Relaxed structures: Be2Cd2Se3Te

In Be2Cd2Se3Te, a fraction x of the Cd atoms was replaced by Zn. Every composition used one cell of 8 atoms with 2 of these sites, and the atoms and the lattice relaxed.

Be2Cd2Se3Te (Pmm2), relaxed in r2SCAN+D3(BJ) (GPAW):
{"group": "Pmm2", "cell": {"a": 3.961, "b": 8.014, "c": 5.923}, "sites": [["Be", "2h", 0.5, 0.2349, 0.4919], ["Cd", "1a", 0, 0, 0.9905], ["Cd", "1b", 0, 0.5, 0.0302], ["Se", "1c", 0.5, 0, 0.7005], ["Se", "2g", 0, 0.2395, 0.2941], ["Te", "1d", 0.5, 0.5, 0.7068]]}

Be2ZnCdSe3Te (Pmm2), relaxed in r2SCAN+D3(BJ) (GPAW):
{"group": "Pmm2", "cell": {"a": 3.906, "b": 7.982, "c": 5.669}, "sites": [["Be", "2h", 0.5, 0.2272, 0.4922], ["Cd", "1b", 0, 0.5, 0.035], ["Se", "1c", 0.5, 0, 0.7318], ["Se", "2g", 0, 0.2256, 0.2813], ["Te", "1d", 0.5, 0.5, 0.695], ["Zn", "1a", 0, 0, 0.991]]}

Be2Zn2Se3Te (Pmm2), relaxed in r2SCAN+D3(BJ) (GPAW):
{"group": "Pmm2", "cell": {"a": 3.875, "b": 7.78, "c": 5.527}, "sites": [["Be", "2h", 0.5, 0.2352, 0.4908], ["Se", "1c", 0.5, 0, 0.7242], ["Se", "2g", 0, 0.2406, 0.2724], ["Te", "1d", 0.5, 0.5, 0.7286], ["Zn", "1a", 0, 0, 0.9902], ["Zn", "1b", 0, 0.5, 0.0304]]}
